Relaxed structures: TiO

Films of TiO with (10-11) faces were cut to different thicknesses. Each has the bulk's composition, and bare surfaces. The in-plane lattice was held at the bulk's, and all atoms relaxed.

The (10-11) surface of TiO (P-62m), 4.7 Å film, relaxed in PBEsol:
12
Lattice="5.7114 0 0 -2.1504 4.4653 0 0 0 17.2371" pbc="T T F"
O 2.38 2.215 6.589
Ti 4.173 2.077 7.179
O 0.06 3.348 7.347
Ti 1.575 0.718 7.472
Ti 2.013 3.752 7.863
O -0.246 0.934 8.288
O 3.655 2.813 8.95
Ti 0.043 2.804 9.374
Ti 2.689 1.255 9.765
O 1.577 4.078 9.89
Ti 0.006 0.071 10.058
O 1.016 1.558 10.648

The (10-11) surface of TiO (P-62m), 7.1 Å film, relaxed in PBEsol:
18
Lattice="5.7114 0 0 -2.1504 4.4653 0 0 0 19.6046" pbc="T T F"
O 2.374 2.167 6.601
Ti 4.193 2.079 7.124
O 0.086 3.386 7.407
Ti 1.503 0.71 7.464
Ti 2.06 3.753 7.811
O -0.241 0.954 8.357
O 3.664 2.857 8.888
Ti -0.039 2.742 9.402
Ti 2.827 1.347 9.802
O 1.522 4.056 9.802
Ti 3.523 4.457 10.202
O 1.125 1.634 10.717
O -0.665 3.501 11.248
Ti 1.424 3.447 11.793
Ti 4.15 1.984 12.14
O 5.092 0.296 12.198
Ti 1.402 0.735 12.48
O 2.468 2.213 13.003

The (10-11) surface of TiO (P-62m), 9.5 Å film, relaxed in PBEsol:
24
Lattice="5.7114 0 0 -2.1504 4.4653 0 0 0 21.9721" pbc="T T F"
O 2.372 2.17 6.602
Ti 4.189 2.084 7.127
O 0.088 3.384 7.407
Ti 1.509 0.709 7.472
Ti 2.064 3.755 7.81
O -0.242 0.95 8.354
O 3.66 2.852 8.892
Ti -0.032 2.736 9.395
Ti 2.822 1.352 9.806
O 1.527 4.062 9.806
Ti 3.527 4.456 10.192
O 1.124 1.631 10.738
O -0.634 3.535 11.234
Ti 1.37 3.417 11.78
O 5.075 0.27 12.166
Ti 4.237 2.033 12.166
Ti 1.372 0.662 12.577
O 2.541 2.313 13.081
O 0.75 4.178 13.618
Ti 2.83 4.124 14.162
Ti -0.154 2.659 14.5
O 0.792 0.972 14.565
Ti 2.812 1.42 14.845
O 3.877 2.895 15.37
